Cubic RhAuCuAl from first principles

RhAuCuAl was built from NiAgCuAl (F-43m; itself made from Cu3Al by substitution) by replacing Ni by Rh, then replacing Ag by Au.

GPAW relaxed the cell in PBEsol, with GPAW's PBE PAW data sets, plane waves to 550 eV, Gaussian smearing of 0.1 eV. A copy was also relaxed with the machine-learned potential MACE-MPA-0 and LDA (VASP).

Computing times, on virtual CPUs of a shared server
Method | k-points | One run
PBEsol (GPAW) | 10×10×10 | 83 s on 2 CPUs
LDA (VASP) | 10×10×10 | not given
r2SCAN (VASP) | 10×10×10 | not given
MACE-MPA-0 | n/a | under 1 s on 1 CPU
One run is the wall time to compute the 4-atom cell from scratch, at fixed geometry with those k-points, plus any analysis of its bands, orbitals and charges, which differs between methods.

A machine-learned potential finds that this structure, once disturbed, distorts and gains at least 43 meV per atom. The density of states is a broadened average over interpolated bands, and can be 20% or more from the value at the Fermi level itself. The Fermi velocity is from interpolated bands, which at times puts it 10 to 20% too low.

The crystal is cubic (F-43m). Its primitive cell in fractional coordinates:
a, b, c = 4.325, 4.325, 4.325 Å; α, β, γ = 60°, 60°, 60°
Al 0 0 0
Rh 0.75 0.75 0.75
Cu 0.25 0.25 0.25
Au 0.5 0.5 0.5

Property | PBEsol | MACE-MPA-0 | LDA
Formation energy (eV/atom) | −0.274 | −0.280 | −0.291
Volume per atom (Å³) | 14.30 | 14.78 | 13.82
Density of states at E_F (states/eV per atom) | 0.47 | n/a | 0.45
Mean Fermi velocity (10⁵ m/s) | 6.7 | n/a | 7.0

It has no band gap in PBEsol.

At 0 K, MACE-MPA-0 finds it unstable against strain.